Relaxed structures: In2NP

In In2NP, one P atom in 8 (site 1 of 2) was replaced by C, S or Te. All runs used one cell of 32 atoms, in which the atoms and the lattice relaxed.

In2NP (P3m1), relaxed in BEEF-vdW (VASP):
{"group": "P3m1", "cell": {"a": 3.91, "c": 12.841}, "sites": [["In", "1b", "1/3", "2/3", 0.0019], ["In", "1b", "1/3", "2/3", 0.5026], ["In", "1c", "2/3", "1/3", 0.2175], ["In", "1c", "2/3", "1/3", 0.7855], ["N", "1b", "1/3", "2/3", 0.1725], ["N", "1c", "2/3", "1/3", 0.9575], ["P", "1b", "1/3", "2/3", 0.7023], ["P", "1c", "2/3", "1/3", 0.4202]]}

C substituting for P (site 1 of 2) in In2NP (P3m1), 1 in 8, relaxed in r2SCAN (our DFT code):
{"group": "P3m1", "cell": {"a": 7.612, "c": 12.571}, "sites": [["C", "1a", 0, 0, 0.4199], ["In", "1a", 0, 0, 0.2414], ["In", "1a", 0, 0, 0.7871], ["In", "1b", "1/3", "2/3", 0.0006], ["In", "1b", "1/3", "2/3", 0.504], ["In", "3d", 0.001, 0.5005, 0.2175], ["In", "3d", 0.2989, 0.1495, 0.4907], ["In", "3d", 0.3296, 0.1648, 0.0064], ["In", "3d", 0.5029, 0.0059, 0.786], ["N", "1a", 0, 0, 0.9582], ["N", "1b", "1/3", "2/3", 0.1713], ["N", "3d", 0.3304, 0.1652, 0.1774], ["N", "3d", 0.5011, 0.0022, 0.9587], ["P", "1b", "1/3", "2/3", 0.7036], ["P", "3d", 0.3307, 0.1653, 0.6948], ["P", "3d", 0.5015, 0.003, 0.4198]]}

C substituting for P (site 1 of 2) in In2NP (P3m1), 1 in 8, relaxed in PBEsol (our DFT code):
{"group": "P3m1", "cell": {"a": 7.574, "c": 12.542}, "sites": [["C", "1a", 0, 0, 0.4197], ["In", "1a", 0, 0, 0.2417], ["In", "1a", 0, 0, 0.7873], ["In", "1b", "1/3", "2/3", 0.0004], ["In", "1b", "1/3", "2/3", 0.5041], ["In", "3d", 0.001, 0.5005, 0.2178], ["In", "3d", 0.2983, 0.1492, 0.4908], ["In", "3d", 0.3296, 0.1648, 0.0065], ["In", "3d", 0.5031, 0.0062, 0.7862], ["N", "1a", 0, 0, 0.9583], ["N", "1b", "1/3", "2/3", 0.1714], ["N", "3d", 0.33, 0.165, 0.1777], ["N", "3d", 0.5012, 0.0023, 0.9587], ["P", "1b", "1/3", "2/3", 0.7031], ["P", "3d", 0.3304, 0.1652, 0.6939], ["P", "3d", 0.5018, 0.0036, 0.4197]]}

C substituting for P (site 1 of 2) in In2NP (P3m1), 1 in 8, relaxed in BEEF-vdW (VASP):
{"group": "P3m1", "cell": {"a": 7.724, "c": 12.762}, "sites": [["C", "1a", 0, 0, 0.421], ["In", "1a", 0, 0, 0.2424], ["In", "1a", 0, 0, 0.786], ["In", "1b", "1/3", "2/3", 0.001], ["In", "1b", "1/3", "2/3", 0.5031], ["In", "3d", 0.0008, 0.5004, 0.2192], ["In", "3d", 0.2992, 0.1496, 0.491], ["In", "3d", 0.3297, 0.1649, 0.0065], ["In", "3d", 0.5026, 0.0052, 0.7847], ["N", "1a", 0, 0, 0.9571], ["N", "1b", "1/3", "2/3", 0.1718], ["N", "3d", 0.3306, 0.1653, 0.1776], ["N", "3d", 0.501, 0.0019, 0.9572], ["P", "1b", "1/3", "2/3", 0.7025], ["P", "3d", 0.3307, 0.1654, 0.6946], ["P", "3d", 0.5017, 0.0035, 0.4208]]}

S substituting for P (site 1 of 2) in In2NP (P3m1), 1 in 8, relaxed in r2SCAN (our DFT code):
{"group": "P3m1", "cell": {"a": 7.702, "c": 12.681}, "sites": [["In", "1a", 0, 0, 0.2054], ["In", "1a", 0, 0, 0.7898], ["In", "1b", "1/3", "2/3", 0.0006], ["In", "1b", "1/3", "2/3", 0.5078], ["In", "3d", 0.0014, 0.5007, 0.2133], ["In", "3d", 0.3352, 0.1676, 0.0013], ["In", "3d", 0.3435, 0.1717, 0.5043], ["In", "3d", 0.5006, 0.0012, 0.7878], ["N", "1a", 0, 0, 0.961], ["N", "1b", "1/3", "2/3", 0.1714], ["N", "3d", 0.3324, 0.1662, 0.1731], ["N", "3d", 0.5004, 0.0008, 0.9591], ["P", "1b", "1/3", "2/3", 0.7053], ["P", "3d", 0.0049, 0.5025, 0.4179], ["P", "3d", 0.3313, 0.1657, 0.7026], ["S", "1a", 0, 0, 0.4201]]}

S substituting for P (site 1 of 2) in In2NP (P3m1), 1 in 8, relaxed in PBEsol (our DFT code):
{"group": "P3m1", "cell": {"a": 7.666, "c": 12.644}, "sites": [["In", "1a", 0, 0, 0.2061], ["In", "1a", 0, 0, 0.7899], ["In", "1b", "1/3", "2/3", 0.0002], ["In", "1b", "1/3", "2/3", 0.5088], ["In", "3d", 0.0015, 0.5007, 0.2133], ["In", "3d", 0.335, 0.1675, 0.0012], ["In", "3d", 0.3436, 0.1718, 0.5042], ["In", "3d", 0.5009, 0.0018, 0.7879], ["N", "1a", 0, 0, 0.9612], ["N", "1b", "1/3", "2/3", 0.1714], ["N", "3d", 0.3325, 0.1662, 0.1734], ["N", "3d", 0.5004, 0.0009, 0.9593], ["P", "1b", "1/3", "2/3", 0.7057], ["P", "3d", 0.0058, 0.5029, 0.4175], ["P", "3d", 0.3312, 0.1656, 0.7022], ["S", "1a", 0, 0, 0.4197]]}

S substituting for P (site 1 of 2) in In2NP (P3m1), 1 in 8, relaxed in BEEF-vdW (VASP):
{"group": "P3m1", "cell": {"a": 7.817, "c": 12.883}, "sites": [["In", "1a", 0, 0, 0.2068], ["In", "1a", 0, 0, 0.7879], ["In", "1b", "1/3", "2/3", 0.0008], ["In", "1b", "1/3", "2/3", 0.5078], ["In", "3d", 0.0013, 0.5007, 0.2152], ["In", "3d", 0.3351, 0.1676, 0.0012], ["In", "3d", 0.344, 0.172, 0.5048], ["In", "3d", 0.5004, 0.0009, 0.7861], ["N", "1a", 0, 0, 0.959], ["N", "1b", "1/3", "2/3", 0.1718], ["N", "3d", 0.3327, 0.1664, 0.1731], ["N", "3d", 0.5004, 0.0007, 0.9573], ["P", "1b", "1/3", "2/3", 0.7048], ["P", "3d", 0.0049, 0.5024, 0.4193], ["P", "3d", 0.3316, 0.1658, 0.7025], ["S", "1a", 0, 0, 0.4222]]}

S substituting for P (site 1 of 2) in In2NP (P3m1), 1 in 8, relaxed in HSE06 (our DFT code):
{"group": "P3m1", "cell": {"a": 7.685, "c": 12.67}, "sites": [["In", "1a", 0, 0, 0.2049], ["In", "1a", 0, 0, 0.79], ["In", "1b", "1/3", "2/3", 0.0008], ["In", "1b", "1/3", "2/3", 0.5077], ["In", "3d", 0.0015, 0.5007, 0.2133], ["In", "3d", 0.3353, 0.1676, 0.0014], ["In", "3d", 0.3431, 0.1716, 0.5045], ["In", "3d", 0.5005, 0.0011, 0.788], ["N", "1a", 0, 0, 0.9606], ["N", "1b", "1/3", "2/3", 0.1713], ["N", "3d", 0.3323, 0.1661, 0.1729], ["N", "3d", 0.5004, 0.0008, 0.9587], ["P", "1b", "1/3", "2/3", 0.7053], ["P", "3d", 0.0047, 0.5024, 0.4181], ["P", "3d", 0.3314, 0.1657, 0.7028], ["S", "1a", 0, 0, 0.4205]]}

Te substituting for P (site 1 of 2) in In2NP (P3m1), 1 in 8, relaxed in r2SCAN (our DFT code):
{"group": "P3m1", "cell": {"a": 7.765, "c": 12.765}, "sites": [["In", "1a", 0, 0, 0.1843], ["In", "1a", 0, 0, 0.793], ["In", "1b", "1/3", "2/3", 0.0033], ["In", "1b", "1/3", "2/3", 0.5037], ["In", "3d", 0.0039, 0.502, 0.7886], ["In", "3d", 0.3417, 0.1708, 0.9985], ["In", "3d", 0.3572, 0.1786, 0.5122], ["In", "3d", 0.5005, 0.0009, 0.2136], ["N", "1a", 0, 0, 0.9652], ["N", "1b", "1/3", "2/3", 0.1736], ["N", "3d", 0.0016, 0.5008, 0.9585], ["N", "3d", 0.337, 0.1685, 0.1684], ["P", "1b", "1/3", "2/3", 0.7022], ["P", "3d", 0.001, 0.5005, 0.4199], ["P", "3d", 0.3327, 0.1663, 0.7085], ["Te", "1a", 0, 0, 0.4101]]}

Te substituting for P (site 1 of 2) in In2NP (P3m1), 1 in 8, relaxed in PBEsol (our DFT code):
{"group": "P3m1", "cell": {"a": 7.725, "c": 12.728}, "sites": [["In", "1a", 0, 0, 0.1849], ["In", "1a", 0, 0, 0.7931], ["In", "1b", "1/3", "2/3", 0.0031], ["In", "1b", "1/3", "2/3", 0.504], ["In", "3d", 0.004, 0.502, 0.7887], ["In", "3d", 0.3414, 0.1707, 0.9983], ["In", "3d", 0.3575, 0.1788, 0.5124], ["In", "3d", 0.5005, 0.0009, 0.2136], ["N", "1a", 0, 0, 0.9654], ["N", "1b", "1/3", "2/3", 0.1738], ["N", "3d", 0.0019, 0.5009, 0.9587], ["N", "3d", 0.3371, 0.1686, 0.1686], ["P", "1b", "1/3", "2/3", 0.7018], ["P", "3d", 0.0014, 0.5007, 0.4193], ["P", "3d", 0.3328, 0.1664, 0.7083], ["Te", "1a", 0, 0, 0.4097]]}

Te substituting for P (site 1 of 2) in In2NP (P3m1), 1 in 8, relaxed in BEEF-vdW (VASP):
{"group": "P3m1", "cell": {"a": 7.881, "c": 12.983}, "sites": [["In", "1a", 0, 0, 0.188], ["In", "1a", 0, 0, 0.7898], ["In", "1b", "1/3", "2/3", 0.0031], ["In", "1b", "1/3", "2/3", 0.5046], ["In", "3d", 0.0036, 0.5018, 0.7872], ["In", "3d", 0.3405, 0.1702, 0.9985], ["In", "3d", 0.3588, 0.1794, 0.5125], ["In", "3d", 0.5004, 0.0008, 0.2153], ["N", "1a", 0, 0, 0.9615], ["N", "1b", "1/3", "2/3", 0.1735], ["N", "3d", 0.0014, 0.5007, 0.9569], ["N", "3d", 0.3367, 0.1683, 0.1685], ["P", "1b", "1/3", "2/3", 0.7024], ["P", "3d", 0.0017, 0.5009, 0.4212], ["P", "3d", 0.3335, 0.1668, 0.7079], ["Te", "1a", 0, 0, 0.4127]]}

Te substituting for P (site 1 of 2) in In2NP (P3m1), 1 in 8, relaxed in HSE06 (our DFT code):
{"group": "P3m1", "cell": {"a": 7.745, "c": 12.757}, "sites": [["In", "1a", 0, 0, 0.1857], ["In", "1a", 0, 0, 0.7924], ["In", "1b", "1/3", "2/3", 0.0033], ["In", "1b", "1/3", "2/3", 0.5041], ["In", "3d", 0.0037, 0.5018, 0.7889], ["In", "3d", 0.3409, 0.1705, 0.9988], ["In", "3d", 0.3577, 0.1789, 0.5122], ["In", "3d", 0.5004, 0.0008, 0.2133], ["N", "1a", 0, 0, 0.9637], ["N", "1b", "1/3", "2/3", 0.1732], ["N", "3d", 0.0014, 0.5007, 0.9583], ["N", "3d", 0.3364, 0.1682, 0.1684], ["P", "1b", "1/3", "2/3", 0.7026], ["P", "3d", 0.0014, 0.5007, 0.4198], ["P", "3d", 0.3331, 0.1666, 0.7083], ["Te", "1a", 0, 0, 0.4112]]}
